Relaxed structures: PdTe2

Films of PdTe2 with (10-10) faces were cut to different thicknesses. Each has the bulk's composition, and bare surfaces. The in-plane lattice was held at the bulk's, and all atoms relaxed.

The (10-10) surface of PdTe2 (P-3m1), 7.1 Å film, relaxed in PBE (GPAW):
6
Lattice="4.0888 0 0 0 5.2039 0 0 0 18.9017" pbc="T T F"
Te 0 1.44 6.69
Pd 2.044 0.031 7.678
Te 0 3.739 8.498
Te 2.044 1.464 10.404
Pd 0 5.173 11.223
Te 2.044 3.764 12.212

The (10-10) surface of PdTe2 (P-3m1), 10.6 Å film, relaxed in PBE (GPAW):
9
Lattice="4.0888 0 0 0 5.2039 0 0 0 22.4427" pbc="T T F"
Te 0 1.521 6.586
Pd 2.044 0.128 7.622
Te 0 3.809 8.407
Te 2.044 1.416 10.254
Pd 0 0 11.221
Te 2.044 3.788 12.189
Te 0 1.395 14.036
Pd 2.044 5.075 14.821
Te 0 3.682 15.857

The (10-10) surface of PdTe2 (P-3m1), 14.2 Å film, relaxed in PBE (GPAW):
12
Lattice="4.0888 0 0 0 5.2039 0 0 0 25.9837" pbc="T T F"
Te 0 1.634 6.546
Pd 2.044 0.234 7.571
Te 0 3.932 8.401
Te 2.044 1.499 10.168
Pd 0 0.085 11.181
Te 2.044 3.835 12.145
Te 0 1.369 13.839
Pd 2.044 5.119 14.803
Te 0 3.705 15.816
Te 2.044 1.272 17.583
Pd 0 4.97 18.413
Te 2.044 3.57 19.437

The (10-10) surface of PdTe2 (P-3m1), 17.7 Å film, relaxed in PBE (GPAW):
15
Lattice="4.0888 0 0 0 5.2039 0 0 0 29.5247" pbc="T T F"
Te 0 1.779 6.531
Pd 2.044 0.374 7.545
Te 0 4.069 8.379
Te 2.044 1.598 10.134
Pd 0 0.188 11.152
Te 2.044 3.949 12.153
Te 0 1.452 13.75
Pd 2.044 0 14.762
Te 0 3.752 15.775
Te 2.044 1.255 17.372
Pd 0 5.016 18.373
Te 2.044 3.606 19.391
Te 0 1.135 21.145
Pd 2.044 4.83 21.98
Te 0 3.425 22.994
